Relaxed structures: ZrV3O8

A uniaxial stress strained ZrV3O8 along [010]. Positive strain is tensile. Indices refer to the conventional cell of the ordered crystal (C2/m). On the tetragonal axes of the simpler crystal in which V and Zr aren't told apart, [010] is of the type <001>. The atoms and the rest of the lattice relaxed, so that the only stress is the imposed one.

ZrV3O8 (C2/m), spin-polarized, relaxed in PBEsol (VASP):
{"group": "C2/m", "cell": {"a": 9.142, "b": 5.915, "c": 4.62, "beta": 90.8}, "sites": [["O", "4i", 0.1504, 0, 0.1712], ["O", "4i", 0.155, 0.5, 0.2048], ["O", "8j", 0.1024, 0.2716, 0.7025], ["V", "2d", 0, 0.5, 0.5], ["V", "4e", 0.25, 0.25, 0], ["Zr", "2c", 0, 0, 0.5]]}

ZrV3O8 (C2/m), -1% uniaxial strain along [010], spin-polarized, relaxed in PBEsol (VASP):
{"group": "C2/m", "cell": {"a": 9.176, "b": 5.856, "c": 4.637, "beta": 90.79}, "sites": [["O", "4i", 0.1503, 0, 0.1724], ["O", "4i", 0.1542, 0.5, 0.2044], ["O", "8j", 0.103, 0.2714, 0.7029], ["V", "2d", 0, 0.5, 0.5], ["V", "4e", 0.25, 0.25, 0], ["Zr", "2c", 0, 0, 0.5]]}

ZrV3O8 (C2/m), -2% uniaxial strain along [010], spin-polarized, relaxed in PBEsol (VASP):
{"group": "C2/m", "cell": {"a": 9.209, "b": 5.797, "c": 4.652, "beta": 90.75}, "sites": [["O", "4i", 0.1503, 0, 0.1735], ["O", "4i", 0.1537, 0.5, 0.2042], ["O", "8j", 0.1035, 0.2711, 0.7037], ["V", "2d", 0, 0.5, 0.5], ["V", "4e", 0.25, 0.25, 0], ["Zr", "2c", 0, 0, 0.5]]}

ZrV3O8 (C2/m), -3% uniaxial strain along [010], spin-polarized, relaxed in PBEsol (VASP):
{"group": "C2/m", "cell": {"a": 9.237, "b": 5.738, "c": 4.67, "beta": 90.71}, "sites": [["O", "4i", 0.15, 0, 0.1741], ["O", "4i", 0.153, 0.5, 0.2036], ["O", "8j", 0.1043, 0.2708, 0.7042], ["V", "2d", 0, 0.5, 0.5], ["V", "4e", 0.25, 0.25, 0], ["Zr", "2c", 0, 0, 0.5]]}

ZrV3O8 (C2/m), -3% uniaxial strain along [010], other dimensions held, spin-polarized, relaxed in PBEsol (VASP):
{"group": "C2/m", "cell": {"a": 9.142, "b": 5.738, "c": 4.62, "beta": 90.8}, "sites": [["O", "4i", 0.1487, 0, 0.1721], ["O", "4i", 0.1523, 0.5, 0.2039], ["O", "8j", 0.1051, 0.2712, 0.7033], ["V", "2d", 0, 0.5, 0.5], ["V", "4e", 0.25, 0.25, 0], ["Zr", "2c", 0, 0, 0.5]]}
